Relaxed structures: NaGaSi

In NaGaSi, every Si atom was replaced by Ge or Sn. Each began in the structure of NaGaSi, and the atoms and the lattice relaxed within its symmetry.

NaGaSi (P63/mmc), relaxed in PBEsol (VASP):
{"group": "P6_3/mmc", "cell": {"a": 4.098, "c": 9.203}, "sites": [["Ga", "2c", "1/3", "2/3", 0.25], ["Na", "2a", 0, 0, 0], ["Si", "2d", "1/3", "2/3", 0.75]]}

NaGaSi (P63/mmc), relaxed in LDA (GPAW):
{"group": "P6_3/mmc", "cell": {"a": 4.09, "c": 8.94}, "sites": [["Ga", "2c", "1/3", "2/3", 0.25], ["Na", "2a", 0, 0, 0], ["Si", "2d", "1/3", "2/3", 0.75]]}

NaGaGe (P63/mmc), relaxed in PBEsol (VASP):
{"group": "P6_3/mmc", "cell": {"a": 4.167, "c": 9.253}, "sites": [["Ga", "2c", "1/3", "2/3", 0.25], ["Ge", "2d", "1/3", "2/3", 0.75], ["Na", "2a", 0, 0, 0]]}

NaGaGe (P63/mmc), relaxed in r2SCAN (VASP):
{"group": "P6_3/mmc", "cell": {"a": 4.163, "c": 9.332}, "sites": [["Ga", "2c", "1/3", "2/3", 0.25], ["Ge", "2d", "1/3", "2/3", 0.75], ["Na", "2a", 0, 0, 0]]}

NaGaGe (P63/mmc), relaxed in LDA (GPAW):
{"group": "P6_3/mmc", "cell": {"a": 4.14, "c": 8.991}, "sites": [["Ga", "2c", "1/3", "2/3", 0.25], ["Ge", "2d", "1/3", "2/3", 0.75], ["Na", "2a", 0, 0, 0]]}

NaGaSn (P63/mmc), relaxed in PBEsol (VASP):
{"group": "P6_3/mmc", "cell": {"a": 4.488, "c": 9.318}, "sites": [["Ga", "2c", "1/3", "2/3", 0.25], ["Na", "2a", 0, 0, 0], ["Sn", "2d", "1/3", "2/3", 0.75]]}

NaGaSn (P63/mmc), relaxed in r2SCAN (VASP):
{"group": "P6_3/mmc", "cell": {"a": 4.481, "c": 9.538}, "sites": [["Ga", "2c", "1/3", "2/3", 0.25], ["Na", "2a", 0, 0, 0], ["Sn", "2d", "1/3", "2/3", 0.75]]}

NaGaSn (P63/mmc), relaxed in LDA (GPAW):
{"group": "P6_3/mmc", "cell": {"a": 4.437, "c": 9.022}, "sites": [["Ga", "2c", "1/3", "2/3", 0.25], ["Na", "2a", 0, 0, 0], ["Sn", "2d", "1/3", "2/3", 0.75]]}

NaGaGe (P63/mmc), held on the lattice of NaGaSi, relaxed in HSE06 (VASP):
{"group": "P6_3/mmc", "cell": {"a": 4.111, "c": 9.404}, "sites": [["Ga", "2c", "1/3", "2/3", 0.25], ["Ge", "2d", "1/3", "2/3", 0.75], ["Na", "2a", 0, 0, 0]]}

NaGaGe (P63/mmc), held on the lattice of NaGaSi, relaxed in PBEsol (VASP):
{"group": "P6_3/mmc", "cell": {"a": 4.096, "c": 9.217}, "sites": [["Ga", "2c", "1/3", "2/3", 0.25], ["Ge", "2d", "1/3", "2/3", 0.75], ["Na", "2a", 0, 0, 0]]}

NaGaGe (P63/mmc), held on the lattice of NaGaSi, relaxed in r2SCAN (VASP):
{"group": "P6_3/mmc", "cell": {"a": 4.095, "c": 9.319}, "sites": [["Ga", "2c", "1/3", "2/3", 0.25], ["Ge", "2d", "1/3", "2/3", 0.75], ["Na", "2a", 0, 0, 0]]}

NaGaGe (P63/mmc), held on the lattice of NaGaSi, relaxed in LDA (GPAW):
{"group": "P6_3/mmc", "cell": {"a": 4.088, "c": 8.965}, "sites": [["Ga", "2c", "1/3", "2/3", 0.25], ["Ge", "2d", "1/3", "2/3", 0.75], ["Na", "2a", 0, 0, 0]]}
